Relaxed structures: Ga5NP3As

In Ga5NP3As, every Ga atom was replaced by Al or In. Each began in the structure of Ga5NP3As, and the atoms and the lattice relaxed within its symmetry.

Ga5NP3As (R3m), relaxed in PBEsol (our DFT code):
{"group": "R3m", "cell": {"a": 3.759, "c": 46.109}, "sites": [["As", "3a", 0, 0, 0.746], ["Ga", "3a", 0, 0, 0.0051], ["Ga", "3a", 0, 0, 0.2008], ["Ga", "3a", 0, 0, 0.3913], ["Ga", "3a", 0, 0, 0.603], ["Ga", "3a", 0, 0, 0.7986], ["N", "3a", 0, 0, 0.3492], ["P", "3a", 0, 0, 0.1499], ["P", "3a", 0, 0, 0.552], ["P", "3a", 0, 0, 0.954]]}

Ga5NP3As (R3m), relaxed in LDA (CP2K):
{"group": "R3m", "cell": {"a": 3.735, "c": 45.82}, "sites": [["As", "3a", 0, 0, 0.746], ["Ga", "3a", 0, 0, 0.005], ["Ga", "3a", 0, 0, 0.2008], ["Ga", "3a", 0, 0, 0.3914], ["Ga", "3a", 0, 0, 0.603], ["Ga", "3a", 0, 0, 0.7987], ["N", "3a", 0, 0, 0.3492], ["P", "3a", 0, 0, 0.1499], ["P", "3a", 0, 0, 0.552], ["P", "3a", 0, 0, 0.9539]]}

Al5NP3As (R3m), unstable to distortion according to a learned potential, relaxed in PBEsol (our DFT code):
{"group": "R3m", "cell": {"a": 3.75, "c": 46.208}, "sites": [["Al", "3a", 0, 0, 0.0061], ["Al", "3a", 0, 0, 0.2006], ["Al", "3a", 0, 0, 0.3902], ["Al", "3a", 0, 0, 0.6035], ["Al", "3a", 0, 0, 0.7978], ["As", "3a", 0, 0, 0.7451], ["N", "3a", 0, 0, 0.3494], ["P", "3a", 0, 0, 0.1495], ["P", "3a", 0, 0, 0.5524], ["P", "3a", 0, 0, 0.9552]]}

Al5NP3As (R3m), unstable to distortion according to a learned potential, relaxed in LDA (CP2K):
{"group": "R3m", "cell": {"a": 3.723, "c": 45.807}, "sites": [["Al", "3a", 0, 0, 0.2022], ["Al", "3a", 0, 0, 0.3965], ["Al", "3a", 0, 0, 0.6096], ["Al", "3a", 0, 0, 0.7994], ["Al", "3a", 0, 0, 0.994], ["As", "3a", 0, 0, 0.255], ["N", "3a", 0, 0, 0.6504], ["P", "3a", 0, 0, 0.0449], ["P", "3a", 0, 0, 0.4476], ["P", "3a", 0, 0, 0.8505]]}

In5NP3As (R3m), relaxed in PBEsol (our DFT code):
{"group": "R3m", "cell": {"a": 4.061, "c": 50.078}, "sites": [["As", "3a", 0, 0, 0.2537], ["In", "3a", 0, 0, 0.2015], ["In", "3a", 0, 0, 0.3971], ["In", "3a", 0, 0, 0.6084], ["In", "3a", 0, 0, 0.7993], ["In", "3a", 0, 0, 0.995], ["N", "3a", 0, 0, 0.6514], ["P", "3a", 0, 0, 0.0459], ["P", "3a", 0, 0, 0.4479], ["P", "3a", 0, 0, 0.85]]}

In5NP3As (R3m), relaxed in LDA (CP2K):
{"group": "R3m", "cell": {"a": 4.034, "c": 49.775}, "sites": [["As", "3a", 0, 0, 0.7463], ["In", "3a", 0, 0, 0.005], ["In", "3a", 0, 0, 0.2007], ["In", "3a", 0, 0, 0.3917], ["In", "3a", 0, 0, 0.6029], ["In", "3a", 0, 0, 0.7985], ["N", "3a", 0, 0, 0.3486], ["P", "3a", 0, 0, 0.15], ["P", "3a", 0, 0, 0.5522], ["P", "3a", 0, 0, 0.9541]]}

Al5NP3As (R3m), held on the lattice of Ga5NP3As, relaxed in r2SCAN (our DFT code):
{"group": "R3m", "cell": {"a": 3.769, "c": 46.112}, "sites": [["Al", "3a", 0, 0, 0.2022], ["Al", "3a", 0, 0, 0.3965], ["Al", "3a", 0, 0, 0.6094], ["Al", "3a", 0, 0, 0.7993], ["Al", "3a", 0, 0, 0.9941], ["As", "3a", 0, 0, 0.255], ["N", "3a", 0, 0, 0.6502], ["P", "3a", 0, 0, 0.045], ["P", "3a", 0, 0, 0.4477], ["P", "3a", 0, 0, 0.8506]]}

Al5NP3As (R3m), held on the lattice of Ga5NP3As, relaxed in PBEsol (our DFT code):
{"group": "R3m", "cell": {"a": 3.759, "c": 46.109}, "sites": [["Al", "3a", 0, 0, 0.2022], ["Al", "3a", 0, 0, 0.3964], ["Al", "3a", 0, 0, 0.6097], ["Al", "3a", 0, 0, 0.7993], ["Al", "3a", 0, 0, 0.9939], ["As", "3a", 0, 0, 0.255], ["N", "3a", 0, 0, 0.6506], ["P", "3a", 0, 0, 0.0448], ["P", "3a", 0, 0, 0.4476], ["P", "3a", 0, 0, 0.8505]]}

Al5NP3As (R3m), held on the lattice of Ga5NP3As, relaxed in LDA (CP2K):
{"group": "R3m", "cell": {"a": 3.735, "c": 45.82}, "sites": [["Al", "3a", 0, 0, 0.006], ["Al", "3a", 0, 0, 0.2007], ["Al", "3a", 0, 0, 0.3905], ["Al", "3a", 0, 0, 0.6035], ["Al", "3a", 0, 0, 0.7978], ["As", "3a", 0, 0, 0.745], ["N", "3a", 0, 0, 0.3496], ["P", "3a", 0, 0, 0.1495], ["P", "3a", 0, 0, 0.5523], ["P", "3a", 0, 0, 0.9551]]}
